Relaxed structures: GaAlInB2N5

Biaxial strain was applied to GaAlInB2N5 in the (001) plane. Positive strain is tensile. Indices refer to the conventional cell of the ordered crystal (Cm). The atoms and the rest of the lattice relaxed, so that the only stress is the imposed one.

GaAlInB2N5 (Cm), -0.8% biaxial strain in the (001) plane, relaxed in r2SCAN:
{"group": "Cm", "cell": {"a": 15.362, "b": 2.924, "c": 4.323, "beta": 105.96}, "sites": [["Al", "2a", 0.1965, 0, 0.1969], ["B", "2a", 0.109, 0.5, 0.6269], ["B", "2a", 0.2901, 0.5, 0.7936], ["Ga", "2a", 0.0066, 0, 0.0119], ["In", "2a", 0.3986, 0, 0.4056], ["N", "2a", 0.0253, 0.5, 0.7558], ["N", "2a", 0.1029, 0, 0.4071], ["N", "2a", 0.2006, 0.5, 0.919], ["N", "2a", 0.2864, 0, 0.5861], ["N", "2a", 0.384, 0.5, 0.0472]]}

GaAlInB2N5 (Cm), -0.8% biaxial strain in the (001) plane, relaxed in PBEsol:
{"group": "Cm", "cell": {"a": 15.339, "b": 2.911, "c": 4.33, "beta": 106.06}, "sites": [["Al", "2a", 0.1964, 0, 0.1957], ["B", "2a", 0.1091, 0.5, 0.6253], ["B", "2a", 0.2899, 0.5, 0.7924], ["Ga", "2a", 0.0064, 0, 0.013], ["In", "2a", 0.3987, 0, 0.4067], ["N", "2a", 0.0257, 0.5, 0.7559], ["N", "2a", 0.1029, 0, 0.4094], ["N", "2a", 0.2006, 0.5, 0.9161], ["N", "2a", 0.2865, 0, 0.588], ["N", "2a", 0.3836, 0.5, 0.0475]]}

GaAlInB2N5 (Cm), -1.6% biaxial strain in the (001) plane, relaxed in r2SCAN:
{"group": "Cm", "cell": {"a": 15.238, "b": 2.9, "c": 4.346, "beta": 105.89}, "sites": [["Al", "2a", 0.1967, 0, 0.1971], ["B", "2a", 0.109, 0.5, 0.6266], ["B", "2a", 0.29, 0.5, 0.7931], ["Ga", "2a", 0.0066, 0, 0.0122], ["In", "2a", 0.399, 0, 0.4055], ["N", "2a", 0.0253, 0.5, 0.7561], ["N", "2a", 0.1027, 0, 0.4074], ["N", "2a", 0.2005, 0.5, 0.9185], ["N", "2a", 0.2864, 0, 0.5862], ["N", "2a", 0.3838, 0.5, 0.0474]]}

GaAlInB2N5 (Cm), -1.6% biaxial strain in the (001) plane, relaxed in PBEsol:
{"group": "Cm", "cell": {"a": 15.215, "b": 2.888, "c": 4.354, "beta": 106.0}, "sites": [["Al", "2a", 0.1966, 0, 0.1959], ["B", "2a", 0.1091, 0.5, 0.625], ["B", "2a", 0.29, 0.5, 0.792], ["Ga", "2a", 0.0063, 0, 0.0133], ["In", "2a", 0.3991, 0, 0.4066], ["N", "2a", 0.0256, 0.5, 0.7562], ["N", "2a", 0.1028, 0, 0.4096], ["N", "2a", 0.2006, 0.5, 0.9156], ["N", "2a", 0.2865, 0, 0.588], ["N", "2a", 0.3834, 0.5, 0.0477]]}

GaAlInB2N5 (Cm), -2.4% biaxial strain in the (001) plane, relaxed in r2SCAN:
{"group": "Cm", "cell": {"a": 15.114, "b": 2.877, "c": 4.37, "beta": 105.82}, "sites": [["Al", "2a", 0.1969, 0, 0.1973], ["B", "2a", 0.1089, 0.5, 0.6262], ["B", "2a", 0.29, 0.5, 0.7927], ["Ga", "2a", 0.0065, 0, 0.0126], ["In", "2a", 0.3994, 0, 0.4053], ["N", "2a", 0.0252, 0.5, 0.7563], ["N", "2a", 0.1026, 0, 0.4077], ["N", "2a", 0.2005, 0.5, 0.918], ["N", "2a", 0.2864, 0, 0.5863], ["N", "2a", 0.3836, 0.5, 0.0475]]}

GaAlInB2N5 (Cm), -2.4% biaxial strain in the (001) plane, relaxed in PBEsol:
{"group": "Cm", "cell": {"a": 15.091, "b": 2.864, "c": 4.378, "beta": 105.92}, "sites": [["Al", "2a", 0.1968, 0, 0.1961], ["B", "2a", 0.1091, 0.5, 0.6247], ["B", "2a", 0.29, 0.5, 0.7916], ["Ga", "2a", 0.0064, 0, 0.0137], ["In", "2a", 0.3995, 0, 0.4064], ["N", "2a", 0.0255, 0.5, 0.7564], ["N", "2a", 0.1026, 0, 0.4099], ["N", "2a", 0.2005, 0.5, 0.9152], ["N", "2a", 0.2865, 0, 0.5881], ["N", "2a", 0.3832, 0.5, 0.0478]]}

GaAlInB2N5 (Cm), -2.4% biaxial strain in the (001) plane, other dimensions held, relaxed in r2SCAN:
{"group": "Cm", "cell": {"a": 15.114, "b": 2.877, "c": 4.291, "beta": 105.64}, "sites": [["Al", "2a", 0.1967, 0, 0.1962], ["B", "2a", 0.1092, 0.5, 0.6258], ["B", "2a", 0.2898, 0.5, 0.7919], ["Ga", "2a", 0.0067, 0, 0.0139], ["In", "2a", 0.3992, 0, 0.4072], ["N", "2a", 0.0254, 0.5, 0.7565], ["N", "2a", 0.1029, 0, 0.4082], ["N", "2a", 0.2005, 0.5, 0.9184], ["N", "2a", 0.2861, 0, 0.5859], ["N", "2a", 0.3837, 0.5, 0.0461]]}

GaAlInB2N5 (Cm), -2.4% biaxial strain in the (001) plane, other dimensions held, relaxed in PBEsol:
{"group": "Cm", "cell": {"a": 15.091, "b": 2.864, "c": 4.297, "beta": 105.74}, "sites": [["Al", "2a", 0.1966, 0, 0.195], ["B", "2a", 0.1093, 0.5, 0.6242], ["B", "2a", 0.2897, 0.5, 0.7907], ["Ga", "2a", 0.0064, 0, 0.015], ["In", "2a", 0.3993, 0, 0.4084], ["N", "2a", 0.0257, 0.5, 0.7566], ["N", "2a", 0.1029, 0, 0.4103], ["N", "2a", 0.2005, 0.5, 0.9156], ["N", "2a", 0.2862, 0, 0.5877], ["N", "2a", 0.3833, 0.5, 0.0464]]}
